Relaxed structures: MgTa2O6

One point defect at a time was put into MgTa2O6: Mg vacancy; Ta vacancy; Mg interstitial. The perfect cell has 36 atoms. Its lattice was held, and the atoms relaxed.

A neutral Mg vacancy in MgTa2O6 (Pmn21), 36-atom cell, spin-polarized, relaxed in PBEsol:
35
Lattice="0 -5.491 -5.1514 0 5.491 -5.1514 7.4972 0 -5.1514" pbc="T T T"
Ta 5.585 -1.349 -12.823
O 5.16 0.35 -11.953
O 5.304 -2.517 -11.34
O 7.485 -3.923 -10.775
Mg 7.469 -1.791 -10.165
Ta 1.886 1.299 -10.232
Ta 5.611 1.299 -10.232
O 3.749 1.231 -9.722
O 1.362 -0.355 -9.373
O 6.135 -0.355 -9.373
O 6.145 5.168 -9.349
O 6.044 -2.871 -8.886
O 6.073 2.658 -8.917
O 3.749 -1.598 -8.206
O 3.749 4.007 -8.208
Ta 1.879 -1.297 -7.693
Ta 5.618 -1.297 -7.693
Ta 1.912 4.142 -7.672
Mg 3.749 -3.743 -7.547
O 0.02 -1.259 -6.996
O 7.477 -1.259 -6.996
O 2.337 -5.141 -6.801
O 2.338 0.305 -6.761
O 5.159 0.305 -6.761
O 2.286 -2.645 -6.334
O 5.211 -2.645 -6.334
O 2.193 2.974 -6.189
O 0.012 1.568 -5.623
Ta 1.902 1.271 -5.172
Ta 5.595 1.271 -5.172
Mg 0.028 3.7 -5.014
O 3.749 1.253 -4.385
O 1.352 -0.323 -4.198
O 1.424 -2.833 -3.766
O 1.453 2.62 -3.735

A neutral Ta vacancy in MgTa2O6 (Pmn21), 36-atom cell, spin-polarized, relaxed in PBEsol:
35
Lattice="0 -5.491 -5.1514 0 5.491 -5.1514 7.4972 0 -5.1514" pbc="T T T"
Ta 5.8 -1.198 -12.814
O 5.154 0.379 -11.962
O 5.155 -2.41 -11.338
O 7.477 -3.883 -10.756
O 7.495 1.546 -10.721
Ta 1.907 1.226 -10.339
Ta 5.599 1.397 -10.274
O 3.735 1.162 -9.569
O 1.373 -0.417 -9.447
O 6.103 -0.308 -9.377
O 6.044 5.264 -9.327
O 5.912 -2.841 -8.887
O 1.52 2.489 -8.837
O 6.027 2.657 -8.85
O 3.667 -1.618 -8.171
O 4.029 3.562 -8.141
Ta 1.855 -1.404 -7.752
Mg 4.069 -3.643 -7.74
Ta 5.617 -1.129 -7.666
Mg 3.287 1.805 -7.651
O 2.493 -4.612 -6.946
O 0.027 -1.324 -6.856
O 7.26 -1.061 -6.916
O 4.937 0.529 -6.873
O 2.209 0.292 -6.794
O 5.16 -2.604 -6.316
O 2.257 -2.549 -6.172
O 2.22 2.748 -6.191
Mg 0.531 3.576 -5.397
Ta 5.623 1.35 -5.214
Ta 1.86 1.028 -4.969
Mg 0.052 -1.855 -4.735
O 3.733 1.217 -4.468
O 1.472 -0.598 -4.259
O 1.397 2.535 -3.704

A neutral Mg interstitial in MgTa2O6 (Pmn21), 36-atom cell, relaxed in PBEsol:
37
Lattice="0 -5.491 -5.1514 0 5.491 -5.1514 7.4972 0 -5.1514" pbc="T T T"
Ta 5.64 -1.304 -12.821
O 5.132 0.399 -11.968
O 7.48 1.637 -10.814
Ta 5.67 -4.128 -10.301
Ta 1.873 1.332 -10.26
Ta 5.624 1.332 -10.26
Mg 7.415 3.74 -10.166
O 3.749 1.239 -9.537
O 1.358 -0.352 -9.4
O 6.139 -0.352 -9.4
O 6.056 5.112 -9.421
O 6.036 -2.939 -8.806
O 1.449 2.595 -8.821
O 6.048 2.595 -8.821
O 3.749 3.947 -8.372
O 3.749 -1.632 -8.238
Ta 1.873 -1.335 -7.761
Ta 5.624 -1.335 -7.761
Mg 3.749 -3.766 -7.647
Mg 3.749 1.766 -7.563
O 0.003 -1.232 -7.005
O 7.494 -1.232 -7.005
O 2.365 -5.092 -6.816
O 2.423 0.284 -6.752
O 5.074 0.284 -6.752
O 2.348 2.907 -6.291
O 5.149 2.907 -6.291
O 2.38 -2.465 -6.15
O 5.117 -2.465 -6.15
O 0.017 -3.854 -5.662
Mg 3.749 -1.121 -5.224
Ta 1.827 1.363 -5.149
Mg 0.082 -1.751 -5.014
O 3.749 1.103 -4.469
O 1.441 -0.379 -4.269
O 1.462 2.552 -3.655
Ta 1.858 -1.304 -2.519
